Relaxed structures: Pt2S2SeTe

In Pt2S2SeTe, one S atom in 8 (site 1 of 2) was replaced by Cl or Br. All runs used one cell of 24 atoms, in which the atoms and the lattice relaxed.

Cl substituting for S (site 1 of 2) in Pt2S2SeTe (P21/m), 1 in 8, relaxed in r2SCAN+D3(BJ) (VASP):
24
Lattice="-5.2957 3.7253 0.0586 5.2957 3.7253 -0.0586 0.1447 -3.7253 -12.8668" pbc="T T T"
Te 1.473 0.923 -12.277
Te -3.822 0.939 -12.218
Pt 0.006 -0.931 -11.169
Pt 0.043 2.794 -11.115
S -1.179 0.929 -10.079
S 4.117 0.934 -10.138
Cl 1.439 -0.931 -9.007
S 1.261 2.794 -9.019
Pt 0.048 0.989 -8.013
Pt 0.048 4.599 -8.013
Se -1.213 -0.931 -6.966
Se -1.236 2.794 -6.939
Se 1.382 0.931 -5.901
Se 1.382 4.657 -5.901
Pt 0.09 -0.931 -4.829
Pt 0.079 2.794 -4.82
S -1.124 0.929 -3.853
S -1.124 4.659 -3.853
S 1.322 2.794 -2.784
S -3.968 2.794 -2.701
Pt 0.077 0.932 -1.763
Pt 0.077 4.656 -1.763
Te 3.926 2.794 -0.657
Te -1.37 2.794 -0.621

Cl substituting for S (site 1 of 2) in Pt2S2SeTe (P21/m), 1 in 8, relaxed in rev-vdW-DF2 (VASP):
24
Lattice="-5.1159 3.7685 0.0582 5.1159 3.7685 -0.0582 0.1373 -3.7685 -13.01" pbc="T T T"
Te 1.45 0.931 -12.402
Te -3.666 0.953 -12.344
Pt -0.024 -0.942 -11.291
Pt 0.022 2.826 -11.229
S -1.199 0.936 -10.191
S 3.916 0.949 -10.249
Cl 1.414 -0.942 -9.109
S 1.244 2.826 -9.114
Pt 0.037 0.992 -8.104
Pt 0.037 4.661 -8.104
Se -1.222 -0.942 -7.035
Se -1.237 2.826 -7.001
Se 1.39 0.937 -5.975
Se 1.39 4.716 -5.975
Pt 0.098 -0.942 -4.881
Pt 0.09 2.826 -4.87
S -1.113 0.938 -3.898
S -1.113 4.715 -3.898
S 1.338 2.826 -2.817
S -3.771 2.826 -2.727
Pt 0.09 0.942 -1.79
Pt 0.09 4.71 -1.79
Te -1.368 2.826 -0.656
Te 3.756 2.826 -0.669

Br substituting for S (site 1 of 2) in Pt2S2SeTe (P21/m), 1 in 8, relaxed in r2SCAN+D3(BJ) (VASP):
24
Lattice="-5.3498 3.7302 0.051 5.3498 3.7302 -0.051 0.1249 -3.7302 -12.8863" pbc="T T T"
Te -3.891 0.928 -12.266
Te 1.459 0.937 -12.317
Pt 0.006 -0.933 -11.202
Pt 0.026 2.798 -11.134
S -1.185 0.924 -10.099
S 4.165 0.941 -10.15
Br 1.552 -0.933 -9.041
S 1.239 2.798 -9.029
Pt 0.031 0.994 -8.019
Pt 0.031 4.601 -8.019
Se -1.228 -0.933 -6.977
Se -1.261 2.798 -6.923
Se 1.359 0.939 -5.898
Se 1.359 4.657 -5.898
Pt 0.069 -0.933 -4.834
Pt 0.059 2.798 -4.813
S -1.144 0.928 -3.853
S -1.144 4.667 -3.853
S 1.31 2.798 -2.782
S -4.038 2.798 -2.721
Pt 0.066 0.93 -1.769
Pt 0.066 4.665 -1.769
Te -1.376 2.798 -0.623
Te 3.969 2.798 -0.647

Br substituting for S (site 1 of 2) in Pt2S2SeTe (P21/m), 1 in 8, relaxed in rev-vdW-DF2 (VASP):
24
Lattice="-5.1405 3.7768 0.0502 5.1405 3.7768 -0.0502 0.1165 -3.7768 -13.0363" pbc="T T T"
Te -3.705 0.943 -12.399
Te 1.436 0.946 -12.449
Pt -0.025 -0.944 -11.333
Pt 0.006 2.833 -11.254
S 3.935 0.955 -10.269
S -1.206 0.933 -10.218
Br 1.514 -0.944 -9.155
S 1.217 2.833 -9.127
Pt 0.016 1.001 -8.112
Pt 0.016 4.664 -8.112
Se -1.238 -0.944 -7.05
Se -1.268 2.833 -6.982
Se 1.364 0.946 -5.975
Se 1.364 4.719 -5.975
Pt 0.078 -0.944 -4.888
Pt 0.07 2.833 -4.862
S -1.131 0.937 -3.897
S -1.131 4.728 -3.897
S -3.81 2.833 -2.751
S 1.329 2.833 -2.813
Pt 0.082 0.94 -1.798
Pt 0.082 4.725 -1.798
Te -1.371 2.833 -0.66
Te 3.773 2.833 -0.66
